Relaxed structures: GaAl3B2N6

In GaAl3B2N6, every Ga atom was replaced by As, Y or In. Each began in the structure of GaAl3B2N6, and the atoms and the lattice relaxed within its symmetry.

GaAl3B2N6 (Cm), unstable to distortion according to a learned potential, relaxed in rev-vdW-DF2 (VASP):
{"group": "Cm", "cell": {"a": 14.362, "b": 2.783, "c": 7.877, "beta": 121.57}, "sites": [["Al", "2a", 0.1857, 0.5, 0.0811], ["Al", "2a", 0.1913, 0.5, 0.4001], ["Al", "2a", 0.2956, 0, 0.8621], ["B", "2a", 0.0021, 0, 0.0687], ["B", "2a", 0.3819, 0, 0.4555], ["Ga", "2a", 0.0903, 0, 0.6429], ["N", "2a", 0.0664, 0.5, 0.1328], ["N", "2a", 0.1796, 0.5, 0.6185], ["N", "2a", 0.1866, 0, 0.9339], ["N", "2a", 0.2616, 0, 0.3472], ["N", "2a", 0.3896, 0.5, 0.9553], ["N", "2a", 0.436, 0.5, 0.5019]]}

GaAl3B2N6 (Cm), unstable to distortion according to a learned potential, relaxed in r2SCAN+rVV10 (VASP):
{"group": "Cm", "cell": {"a": 14.291, "b": 2.769, "c": 7.827, "beta": 121.61}, "sites": [["Al", "2a", 0.1861, 0.5, 0.0819], ["Al", "2a", 0.1914, 0.5, 0.4], ["Al", "2a", 0.2952, 0, 0.8618], ["B", "2a", 0.0017, 0, 0.0682], ["B", "2a", 0.3821, 0, 0.4559], ["Ga", "2a", 0.0907, 0, 0.6429], ["N", "2a", 0.0666, 0.5, 0.1327], ["N", "2a", 0.1792, 0.5, 0.6176], ["N", "2a", 0.1866, 0, 0.9343], ["N", "2a", 0.2615, 0, 0.3474], ["N", "2a", 0.3891, 0.5, 0.9548], ["N", "2a", 0.4365, 0.5, 0.5024]]}

GaAl3B2N6 (Cm), unstable to distortion according to a learned potential, relaxed in LDA (SIESTA):
{"group": "Cm", "cell": {"a": 14.091, "b": 2.756, "c": 7.79, "beta": 120.57}, "sites": [["Al", "2a", 0.2047, 0.5, 0.1403], ["Al", "2a", 0.3088, 0, 0.6001], ["Al", "2a", 0.3139, 0, 0.9179], ["B", "2a", 0.1177, 0.5, 0.5476], ["B", "2a", 0.4973, 0.5, 0.9268], ["Ga", "2a", 0.4095, 0.5, 0.3543], ["N", "2a", 0.0636, 0, 0.4994], ["N", "2a", 0.1108, 0, 0.0454], ["N", "2a", 0.2392, 0.5, 0.6591], ["N", "2a", 0.3155, 0.5, 0.0683], ["N", "2a", 0.3186, 0, 0.3788], ["N", "2a", 0.4336, 0, 0.862]]}

YAl3B2N6 (Cm), unstable to distortion according to a learned potential, relaxed in LDA (SIESTA):
{"group": "Cm", "cell": {"a": 11.974, "b": 2.803, "c": 7.808, "beta": 109.28}, "sites": [["Al", "2a", 0.181, 0.5, 0.3025], ["Al", "2a", 0.1994, 0.5, 0.9932], ["Al", "2a", 0.3018, 0, 0.7005], ["B", "2a", 0.3812, 0, 0.2647], ["B", "2a", 0.4992, 0.5, 0.9589], ["N", "2a", 0.0513, 0.5, 0.0474], ["N", "2a", 0.1927, 0.5, 0.7612], ["N", "2a", 0.1987, 0, 0.4575], ["N", "2a", 0.2584, 0, 0.1438], ["N", "2a", 0.4168, 0.5, 0.7767], ["N", "2a", 0.4305, 0.5, 0.3257], ["Y", "2a", 0.0557, 0, 0.6011]]}

InAl3B2N6 (Cm), unstable to distortion according to a learned potential, relaxed in r2SCAN+rVV10 (VASP):
{"group": "Cm", "cell": {"a": 14.436, "b": 2.79, "c": 7.937, "beta": 119.69}, "sites": [["Al", "2a", 0.1877, 0.5, 0.0868], ["Al", "2a", 0.1905, 0.5, 0.3976], ["Al", "2a", 0.3005, 0, 0.8619], ["B", "2a", 0.0025, 0, 0.0755], ["B", "2a", 0.3706, 0, 0.4382], ["In", "2a", 0.0857, 0, 0.644], ["N", "2a", 0.0669, 0.5, 0.1416], ["N", "2a", 0.1943, 0, 0.9466], ["N", "2a", 0.1984, 0.5, 0.6312], ["N", "2a", 0.2546, 0, 0.3331], ["N", "2a", 0.3934, 0.5, 0.9601], ["N", "2a", 0.4216, 0.5, 0.4835]]}

InAl3B2N6 (Cm), unstable to distortion according to a learned potential, relaxed in LDA (SIESTA):
{"group": "Cm", "cell": {"a": 14.22, "b": 2.777, "c": 7.9, "beta": 118.67}, "sites": [["Al", "2a", 0.1875, 0.5, 0.0869], ["Al", "2a", 0.1903, 0.5, 0.3979], ["Al", "2a", 0.3007, 0, 0.86], ["B", "2a", 0.0034, 0, 0.0803], ["B", "2a", 0.371, 0, 0.435], ["In", "2a", 0.0854, 0, 0.6469], ["N", "2a", 0.0665, 0.5, 0.1466], ["N", "2a", 0.1925, 0, 0.9441], ["N", "2a", 0.2003, 0.5, 0.6336], ["N", "2a", 0.254, 0, 0.3276], ["N", "2a", 0.3935, 0.5, 0.9594], ["N", "2a", 0.4217, 0.5, 0.4817]]}

InAl3B2N6 (Cm), held on the lattice of GaAl3B2N6, relaxed in rev-vdW-DF2 (VASP):
{"group": "Cm", "cell": {"a": 14.361, "b": 2.783, "c": 7.877, "beta": 121.57}, "sites": [["Al", "2a", 0.1865, 0.5, 0.0858], ["Al", "2a", 0.1922, 0.5, 0.4003], ["Al", "2a", 0.3001, 0, 0.8677], ["B", "2a", 0.0043, 0, 0.0787], ["B", "2a", 0.3706, 0, 0.4338], ["In", "2a", 0.0851, 0, 0.635], ["N", "2a", 0.0671, 0.5, 0.1384], ["N", "2a", 0.1928, 0, 0.9455], ["N", "2a", 0.2009, 0.5, 0.6347], ["N", "2a", 0.2536, 0, 0.3336], ["N", "2a", 0.393, 0.5, 0.9725], ["N", "2a", 0.4203, 0.5, 0.4741]]}

InAl3B2N6 (Cm), held on the lattice of GaAl3B2N6, relaxed in LDA (SIESTA):
{"group": "Cm", "cell": {"a": 14.07, "b": 2.756, "c": 7.79, "beta": 120.44}, "sites": [["Al", "2a", 0.1828, 0.5, 0.0827], ["Al", "2a", 0.1959, 0.5, 0.4032], ["Al", "2a", 0.2999, 0, 0.8704], ["B", "2a", 0.0046, 0, 0.092], ["B", "2a", 0.3717, 0, 0.4216], ["In", "2a", 0.0858, 0, 0.6323], ["N", "2a", 0.0671, 0.5, 0.1513], ["N", "2a", 0.186, 0, 0.9383], ["N", "2a", 0.206, 0.5, 0.6394], ["N", "2a", 0.2534, 0, 0.3245], ["N", "2a", 0.3919, 0.5, 0.9814], ["N", "2a", 0.4216, 0.5, 0.4628]]}
